Relaxed structures: CuNi3In2

Biaxial strain was applied to CuNi3In2 in the (0001) plane. Positive strain is tensile. The atoms and the rest of the lattice relaxed, so that the only stress is the imposed one.

CuNi3In2 (P-6m2), -1% biaxial strain in the (0001) plane, relaxed in PBEsol (Quantum ESPRESSO) (doubtful):
{"group": "P-6m2", "cell": {"a": 5.035, "c": 4.149}, "sites": [["Cu", "1b", 0, 0, 0.5], ["In", "1d", "1/3", "2/3", 0.5], ["In", "1e", "2/3", "1/3", 0], ["Ni", "3j", 0.1604, 0.3208, 0]]}

CuNi3In2 (P-6m2), -0.5% biaxial strain in the (0001) plane, relaxed in PBEsol (Quantum ESPRESSO) (doubtful):
{"group": "P-6m2", "cell": {"a": 5.06, "c": 4.135}, "sites": [["Cu", "1b", 0, 0, 0.5], ["In", "1d", "1/3", "2/3", 0.5], ["In", "1e", "2/3", "1/3", 0], ["Ni", "3j", 0.1601, 0.3202, 0]]}

CuNi3In2 (P-6m2), +0.5% biaxial strain in the (0001) plane, relaxed in PBEsol (Quantum ESPRESSO) (doubtful):
{"group": "P-6m2", "cell": {"a": 5.111, "c": 4.106}, "sites": [["Cu", "1b", 0, 0, 0.5], ["In", "1d", "1/3", "2/3", 0.5], ["In", "1e", "2/3", "1/3", 0], ["Ni", "3j", 0.1594, 0.3189, 0]]}

CuNi3In2 (P-6m2), +1% biaxial strain in the (0001) plane, relaxed in PBEsol (Quantum ESPRESSO) (doubtful):
{"group": "P-6m2", "cell": {"a": 5.136, "c": 4.093}, "sites": [["Cu", "1b", 0, 0, 0.5], ["In", "1d", "1/3", "2/3", 0.5], ["In", "1e", "2/3", "1/3", 0], ["Ni", "3j", 0.1592, 0.3183, 0]]}

CuNi3In2 (P-6m2), +1% biaxial strain in the (0001) plane, other dimensions held, relaxed in PBEsol (Quantum ESPRESSO) (doubtful):
{"group": "P-6m2", "cell": {"a": 5.136, "c": 4.118}, "sites": [["Cu", "1b", 0, 0, 0.5], ["In", "1d", "1/3", "2/3", 0.5], ["In", "1e", "2/3", "1/3", 0], ["Ni", "3j", 0.1593, 0.3186, 0]]}
